BaSrRuNbO6 (F-43m)

BaSrRuNbO6 was built from Sr2RuNbO6 (Fm-3m) by making a 1 + 1 superlattice of Sr and Ba (111) planes.

The geometry is from r2SCAN (VASP, 520 eV cutoff) under symmetry constraints. Single-point runs followed with OFR2 (VASP). Values from PBEsol (VASP) and the machine-learned potential SevenNet-l3i5 follow a separate relaxation.

Computing times, on virtual CPUs of a shared AMD EPYC server
Method | k-points | One run
r2SCAN (VASP) | 7×7×7 | not given
r2SCAN (GPAW) | 7×7×7 | 2.9 min on 8 CPUs
PBEsol (VASP) | 7×7×7 | not given
OFR2 (VASP) | 7×7×7 | not given
SCAN (VASP) | 7×7×7 | not given
SevenNet-l3i5 | n/a | under 1 s on 1 CPU
PBEsol+DMFT (w2dynamics) | 8×8×8 | not given
One run is the wall time to compute the 10-atom cell from scratch, at fixed geometry with those k-points, plus any analysis of its bands, orbitals and charges, which differs between methods. DMFT's k-points and times are for primitive cells, which can have fewer atoms, and one run covers its bands and all the iterations of its loop.

r2SCAN often misses the gap of magnetic compounds like this one. OFR2 is an orbital-free form of r2SCAN, made for metals, which takes the density's Laplacian in place of the kinetic energy density. The density of states is a broadened average over interpolated bands, and can be 20% or more from the value at the Fermi level itself. Bulk BaSrRuNbO6 (1 + 1 superlattice) was computed with parallel spins. At its relaxed geometry under PBEsol, one antiparallel start ends about 40 meV per magnetic atom higher, and no other order was tried.

The crystal is cubic (F-43m). Its primitive cell in POSCAR format:
BaSrRuNbO6
1.0
5.6842 0 0
-2.8421 4.9226 0
-2.8421 1.6409 4.6411
O Ba Sr Nb Ru
6 1 1 1 1
Direct
0.2527 0.2527 0.2527
0.7473 0.7473 0.7473
0.7473 0.7473 0.2527
0.2527 0.2527 0.7473
0.2527 0.7473 0.2527
0.7473 0.2527 0.7473
0.25 0.75 0.75
0.75 0.25 0.25
0.5 0.5 0.5
0 0 0

Property | r2SCAN | PBEsol | SevenNet-l3i5 | OFR2
Formation energy (eV/atom) | −2.732 | −2.564 | −2.345 | n/a
Spin moment per atom (μB) | 0.10 | 0.10 | n/a | 0.10
Volume per atom (Å³) | 12.99 | 12.70 | 13.54 | n/a
Bulk modulus (GPa) | n/a | n/a | 169 | n/a
Density of states within 0.4 eV of E_F (states/eV per atom) | 0.26 | 0.33 | n/a | 0.31

It has no band gap in r2SCAN, and the states at the Fermi level are mainly Ru d. The hybrid HSE06 in the program VASP has no result, as it failed a test of convergence. Dynamical mean-field theory (PBEsol+DMFT in w2dynamics; U = 4.8 eV and J = 0.62 eV on Ru d; a static U of 8 eV on O p) describes the paramagnet at 600 K. Such results depend on U and J, and some true Mott insulators stay metals. The paramagnet is a metal whose quasiparticles are damped, so its mass enhancement is rough. It has a mass enhancement of 3.0 and unscreened d moments of up to 0.8 μB.

At 0 K, SevenNet-l3i5 finds no imaginary vibration in a supercell of 80 atoms.